Relaxed structures: Ga3AlBAs5

In Ga3AlBAs5, one Al atom in 5 was replaced by Be, Sn or Pb. All runs used one cell of 50 atoms, in which the atoms and the lattice relaxed.

Be substituting for Al in Ga3AlBAs5 (Imm2), 1 in 5, relaxed in r2SCAN:
50
Lattice="-7.6955 3.8493 0 -3.847 -7.6971 0 5.7713 1.9239 13.9079" pbc="T T T"
As -9.626 -3.855 1.098
As -5.764 -3.841 1.098
As -1.922 -3.847 1.102
As -5.771 0 1.085
As -1.925 -0.001 1.102
Ga -5.771 -5.77 2.575
Ga -9.619 -1.926 2.575
Ga -5.774 -1.917 2.574
Ga -1.924 -1.924 2.581
Ga -5.769 1.918 2.574
As -3.847 -5.773 4.033
As -7.694 -1.92 4.034
As -3.849 -1.928 4.037
As 0.002 -1.92 4.037
As -3.849 1.921 4.034
Ga -3.846 -3.855 5.512
Ga -7.695 -3.848 5.502
Ga -7.687 0.007 5.51
Ga -3.856 -0.007 5.51
Ga -0.001 0.007 5.512
As -1.914 -3.868 6.967
As -5.774 -3.848 6.964
As -5.771 0 6.986
As -1.933 0.019 6.967
As 1.927 0 6.964
Ga -1.924 -1.924 8.403
Ga -5.823 -1.934 8.455
Ga -5.719 1.935 8.455
Ga -1.974 1.939 8.46
Ga 1.973 1.91 8.46
As -3.85 -1.912 9.861
As 0.003 -1.936 9.861
As 0 1.924 9.862
As 0 -5.916 9.979
As -3.848 2.068 9.979
Al -0.003 -3.891 11.285
Al -3.844 0.042 11.285
Al 0.043 -0.005 11.323
Al -0.043 3.853 11.323
Be 3.848 0 11.358
As 2.033 -0.001 12.718
As -2.034 3.85 12.718
As -1.931 -3.85 12.782
As 1.924 -3.849 12.782
As -1.917 0.002 12.782
B -1.924 -1.924 13.901
B 1.938 -1.9 13.876
B -1.934 1.948 13.877
B 1.933 1.9 13.877
B -1.938 5.749 13.876

Be substituting for Al in Ga3AlBAs5 (Imm2), 1 in 5, relaxed in PBEsol:
50
Lattice="-7.6704 3.8372 0 -3.8341 -7.6722 0 5.7522 1.9175 13.8927" pbc="T T T"
As -9.596 -3.843 1.079
As -5.743 -3.828 1.079
As -1.916 -3.836 1.085
As -5.752 0.001 1.065
As -1.919 0 1.085
Ga -5.752 -5.75 2.561
Ga -9.587 -1.92 2.561
Ga -5.754 -1.91 2.559
Ga -1.917 -1.918 2.568
Ga -5.751 1.912 2.559
As -3.834 -5.754 4.02
As -7.668 -1.912 4.022
As -3.837 -1.924 4.025
As 0.002 -1.912 4.025
As -3.837 1.914 4.022
Ga -7.67 -3.835 5.491
Ga -3.833 -3.844 5.503
Ga -7.659 0.009 5.5
Ga -3.846 -0.008 5.5
Ga -0.002 0.008 5.503
As -1.906 -3.859 6.96
As -5.756 -3.836 6.957
As -5.752 0.001 6.983
As -1.929 0.024 6.96
As 1.921 0 6.957
Ga -1.917 -1.918 8.392
Ga -5.81 -1.929 8.452
Ga -5.695 1.93 8.452
Ga -1.973 1.934 8.458
Ga 1.973 1.902 8.458
As -3.837 -1.906 9.851
As 0.003 -1.93 9.851
As 0 1.918 9.854
As 0.001 -5.914 9.987
As -3.836 2.078 9.987
Al -0.003 -3.879 11.278
Al -3.831 0.043 11.278
Al 0.045 -0.005 11.322
Al -0.046 3.841 11.322
Be 3.835 0 11.365
As 2.036 -0.001 12.717
As -2.037 3.837 12.717
As -1.924 -3.837 12.784
As 1.918 -3.837 12.785
As -1.91 0.001 12.784
B -1.917 -1.918 13.885
B 1.931 -1.895 13.86
B -1.927 1.941 13.861
B 1.927 1.895 13.861
B -1.932 5.731 13.86

Sn substituting for Al in Ga3AlBAs5 (Imm2), 1 in 5, relaxed in r2SCAN:
50
Lattice="-7.7764 3.8999 0 -3.8882 -7.7998 0 5.8323 1.9499 13.9183" pbc="T T T"
B -3.882 -7.772 0.042
B -7.776 -3.9 0.026
B -3.895 -3.928 0.042
B -7.775 -0.031 0.04
B -3.89 0.031 0.04
As -9.714 -3.895 1.13
As -5.839 -3.904 1.13
As -1.946 -3.902 1.123
As -5.832 0 1.136
As -1.942 0.002 1.123
Ga -5.832 -5.852 2.582
Ga -5.83 -1.955 2.584
Ga -9.721 -1.948 2.582
Ga -1.944 -1.95 2.573
Ga -5.835 1.955 2.584
As -3.888 -5.85 4.037
As -7.777 -1.952 4.035
As -0.003 -1.953 4.033
As -3.885 -1.947 4.033
As -3.887 1.952 4.035
Ga -7.776 -3.9 5.48
Ga -3.888 -3.895 5.475
Ga -7.783 -0.004 5.476
Ga -3.882 0.004 5.476
Ga 0 -0.004 5.475
As -5.831 -3.9 6.942
As -1.95 -3.888 6.941
As -5.832 0 6.928
As -1.939 -0.012 6.941
As 1.943 0 6.942
Ga 1.906 -1.955 8.374
Ga -5.795 -1.945 8.374
Ga -1.944 -1.95 8.409
Ga -1.907 1.943 8.37
Ga 1.907 1.957 8.37
As 0 -5.728 9.792
As -3.888 1.829 9.792
As -3.887 -1.955 9.879
As -0.001 -1.944 9.879
As 0 1.95 9.879
Al -0.038 0.002 11.33
Sn 3.888 0 11.331
Al 0.038 3.897 11.33
Al 0.002 -3.864 11.375
Al -3.891 -0.036 11.375
As -1.94 -3.894 12.839
As 1.944 -3.9 12.839
As -1.948 -0.005 12.839
As 1.84 0.002 12.903
As -1.84 3.897 12.903

Sn substituting for Al in Ga3AlBAs5 (Imm2), 1 in 5, relaxed in PBEsol:
50
Lattice="-7.7524 3.8875 0 -3.8763 -7.7752 0 5.8144 1.9439 13.9052" pbc="T T T"
B -3.871 -7.75 0.044
B -7.752 -3.888 0.028
B -3.881 -3.913 0.044
B -7.752 -0.03 0.041
B -3.876 0.03 0.041
As -9.684 -3.884 1.112
As -5.821 -3.891 1.112
As -1.94 -3.89 1.106
As -5.814 0 1.118
As -1.936 0.002 1.106
Ga -5.813 -5.833 2.568
Ga -9.692 -1.942 2.568
Ga -5.812 -1.948 2.571
Ga -1.938 -1.944 2.56
Ga -5.816 1.948 2.571
As -3.876 -5.831 4.025
As -7.754 -1.946 4.022
As -3.873 -1.94 4.02
As -0.003 -1.947 4.02
As -3.874 1.946 4.022
Ga -7.753 -3.888 5.47
Ga -3.876 -3.883 5.466
Ga -7.759 -0.004 5.467
Ga -3.869 0.004 5.467
Ga 0 -0.005 5.466
As -5.813 -3.887 6.932
As -1.944 -3.874 6.933
As -5.814 0 6.919
As -1.933 -0.013 6.933
As 1.937 -0.001 6.932
Ga -5.777 -1.94 8.369
Ga -1.938 -1.944 8.405
Ga 1.9 -1.948 8.369
Ga -1.9 1.937 8.365
Ga 1.9 1.95 8.365
As -0.001 -5.705 9.785
As -3.875 1.818 9.785
As -3.875 -1.947 9.874
As -0.001 -1.941 9.874
As 0 1.944 9.875
Al -0.038 0.001 11.33
Sn 3.876 0 11.327
Al 0.038 3.887 11.33
Al 0.002 -3.852 11.379
Al -3.879 -0.035 11.379
As -1.935 -3.882 12.85
As -1.941 -0.006 12.85
As 1.938 -3.888 12.852
As 1.832 0.003 12.912
As -1.832 3.885 12.912

Pb substituting for Al in Ga3AlBAs5 (Imm2), 1 in 5, relaxed in r2SCAN:
50
Lattice="-7.783 3.9015 0 -3.8912 -7.8024 0 5.8371 1.9505 13.9563" pbc="T T T"
B -7.783 -3.901 0.029
B -3.872 -7.779 0.056
B -3.911 -3.925 0.056
B -7.773 -0.022 0.055
B -3.902 0.023 0.055
As -9.714 -3.893 1.143
As -5.851 -3.909 1.143
As -1.949 -3.898 1.131
As -1.942 -0.003 1.131
As -5.837 0 1.158
Ga -5.839 -5.86 2.592
Ga -5.835 -1.959 2.6
Ga -1.946 -1.951 2.586
Ga -9.727 -1.942 2.592
Ga -5.839 1.96 2.6
As -3.891 -5.852 4.046
As -7.786 -1.955 4.048
As -0.003 -1.955 4.044
As -3.889 -1.947 4.044
As -3.888 1.955 4.048
Ga -7.783 -3.901 5.499
Ga -3.896 -3.894 5.486
Ga -7.793 -0.006 5.487
Ga -3.881 0.007 5.487
Ga 0.005 -0.007 5.486
As -1.958 -3.88 6.949
As -5.837 0 6.926
As -1.933 -0.021 6.949
As -5.835 -3.902 6.96
As 1.944 0.001 6.96
Ga -1.946 -1.951 8.434
Ga 1.904 -1.964 8.383
Ga -5.795 -1.937 8.383
Ga -1.904 1.932 8.38
Ga 1.904 1.97 8.38
As 0 -5.67 9.768
As -3.891 1.768 9.768
As -3.893 -1.968 9.905
As 0.002 -1.933 9.905
As 0 1.951 9.901
Al 0.007 -3.856 11.4
Al -3.898 -0.045 11.4
Al -0.051 0.009 11.362
Pb 3.891 0 11.356
Al 0.051 3.892 11.362
As -1.932 -3.902 12.876
As 1.946 -3.901 12.876
As -1.959 0.001 12.876
As 1.787 0.001 12.978
As -1.787 3.9 12.978

Pb substituting for Al in Ga3AlBAs5 (Imm2), 1 in 5, relaxed in PBEsol:
50
Lattice="-7.7581 3.8898 0 -3.8789 -7.7792 0 5.8185 1.9447 13.939" pbc="T T T"
B -7.758 -3.89 0.031
B -3.863 -7.756 0.056
B -3.894 -3.913 0.056
B -7.751 -0.024 0.055
B -3.886 0.024 0.055
As -9.684 -3.883 1.124
As -5.832 -3.896 1.124
As -1.943 -3.887 1.113
As -5.819 0 1.137
As -1.936 -0.002 1.113
Ga -5.819 -5.842 2.577
Ga -5.816 -1.953 2.585
Ga -9.697 -1.937 2.577
Ga -1.939 -1.945 2.571
Ga -5.821 1.953 2.585
As -3.879 -5.834 4.034
As -7.762 -1.949 4.033
As -3.876 -1.94 4.03
As -0.003 -1.95 4.03
As -3.875 1.949 4.033
Ga -7.758 -3.89 5.487
Ga -3.884 -3.882 5.475
Ga -7.769 -0.007 5.476
Ga -3.868 0.007 5.476
Ga 0.005 -0.008 5.475
As -5.817 -3.89 6.949
As -1.952 -3.868 6.94
As -5.819 0 6.916
As -1.927 -0.022 6.94
As 1.938 0.001 6.949
Ga 1.896 -1.958 8.376
Ga -5.775 -1.932 8.376
Ga -1.939 -1.945 8.427
Ga -1.896 1.927 8.371
Ga 1.896 1.963 8.371
As -0.001 -5.65 9.761
As -3.878 1.76 9.761
As -3.881 -1.958 9.898
As 0.002 -1.931 9.898
As 0 1.945 9.895
Pb 3.879 0 11.349
Al 0.007 -3.845 11.403
Al -3.886 -0.044 11.403
Al -0.051 0.008 11.359
Al 0.051 3.882 11.359
As -1.927 -3.889 12.884
As 1.94 -3.89 12.886
As -1.952 -0.001 12.884
As 1.783 0.002 12.981
As -1.783 3.888 12.981
